Computed properties of HfIr2In (P4/mmm)

This crystal was derived from ScIr2In (P4/mmm) by replacing Sc by Hf.

We optimised the atoms and lattice with plane-wave r2SCAN in our DFT code, keeping the symmetry. For comparison we relaxed it with PBEsol (our DFT code).

Computing times, on virtual CPUs of a shared AMD EPYC server
Method | k-points | One run
r2SCAN (our DFT code) | 8×8×10 | 26 s on 1 CPU
PBEsol (our DFT code) | 8×8×10 | 27 s on 1 CPU
rMS-RPBEl (VASP) | 8×8×10 | not given
TPSS (VASP) | 8×8×10 | not given
HSE06 (our DFT code) | 7×7×8 | 83 s on 4 CPUs
HISS+SOC (our DFT code) | 7×7×8 | 2.7 min on 12 CPUs
One run is the wall time to compute the 4-atom cell from scratch, at fixed geometry with those k-points, plus any analysis of its bands, orbitals and charges, which differs between methods.

The plasma energy is the unscreened one, from the bands' slopes on the Fermi surface, which was sampled on a fine grid of its own, and not on the k-mesh. It is not the plasmon's energy, which is shifted by transitions between bands. Among metals that have been measured, Drude fits to optical data mostly come within 10% of such values for simple and noble metals. They are up to about 40% lower for transition metals and their compounds, and lower still for strongly correlated ones. The mean over directions is a root mean square, and can be far from the value in any one direction: here the values in the basal plane and along c differ by a factor of up to 3.4. Spin-orbit coupling can matter with Hf and Ir: in tests on metals with 5d elements, it lowered the plasma energy by 5% typically and 17% at most. The resistivity is only the part that phonons cause in a perfect, ordered crystal, by the Boltzmann equation with harmonic phonons and no thermal expansion. In tests, half of 74 compounds measured 1.1 to 2 times r2SCAN's value, or 1.2 to 2.1 times PBEsol's, in part from their defects. A quarter measured more, carbides often several times as much, and a few about a third less than was computed. Spin-orbit coupling is left out, and can matter with Hf or Ir: in tests with Ta, W, Re, Ir and Pt, leaving it out put the resistivity 4 to 36% low. The mean over directions is the inverse of the mean conductivity, and is near a polycrystal's value.

data_HfIr2In
_symmetry_space_group_name_H-M 'P4/mmm'
_symmetry_Int_Tables_number 123
_cell_length_a 4.315
_cell_length_b 4.315
_cell_length_c 3.635
_cell_angle_alpha 90
_cell_angle_beta 90
_cell_angle_gamma 90
loop_
_atom_site_label
_atom_site_fract_x
_atom_site_fract_y
_atom_site_fract_z
Hf1 0 0 0
In1 0.5 0.5 0
Ir1 0 0.5 0.5

Method | Formation energy (eV/atom) | Volume per atom (Å³) | Resistivity from phonons at 300 K (mean over directions), in μΩ cm | Drude plasma energy (mean over directions), in eV
r2SCAN | −0.674 | 16.92 | 8.32 | 4.69
PBEsol | −0.568 | 16.66 | 8.44 | 4.58

It has no band gap in r2SCAN. It has none in HSE06 or HISS+SOC either. Local-orbital vdW-DF2 in the program SIESTA disagrees on the volume per atom, giving 18.51 Å³.

At 0 K, r2SCAN finds no imaginary vibration in a supercell of 144 atoms.